Relaxed structures: NaBiTi2O6

In NaBiTi2O6 at 4 GPa, every Ti atom was replaced by Zr, Sn or Hf. Each began in the structure of NaBiTi2O6, and the atoms and the lattice relaxed at 4 GPa within its symmetry.

NaBiZr2O6 (R3), at 4 GPa, relaxed in LDA (VASP):
{"group": "R3", "cell": {"a": 5.621, "c": 13.987}, "sites": [["Bi", "3a", 0, 0, 0.7869], ["Na", "3a", 0, 0, 0.2812], ["O", "9b", 0.0814, 0.7356, 0.0823], ["O", "9b", 0.0869, 0.3588, 0.576], ["Zr", "3a", 0, 0, 0.0121], ["Zr", "3a", 0, 0, 0.5109]]}

NaBiSn2O6 (R3), at 4 GPa, relaxed in LDA (VASP):
{"group": "R3", "cell": {"a": 5.577, "c": 13.696}, "sites": [["Bi", "3a", 0, 0, 0.2177], ["Na", "3a", 0, 0, 0.7221], ["O", "9b", 0.0118, 0.5946, 0.249], ["O", "9b", 0.0265, 0.4217, 0.756], ["Sn", "3a", 0, 0, 0.4901], ["Sn", "3a", 0, 0, 0.9891]]}

NaBiHf2O6 (R3), at 4 GPa, relaxed in LDA (VASP):
{"group": "R3", "cell": {"a": 5.583, "c": 13.876}, "sites": [["Bi", "3a", 0, 0, 0.2147], ["Hf", "3a", 0, 0, 0.4904], ["Hf", "3a", 0, 0, 0.9891], ["Na", "3a", 0, 0, 0.7214], ["O", "9b", 0.0104, 0.5925, 0.2501], ["O", "9b", 0.0227, 0.424, 0.756]]}
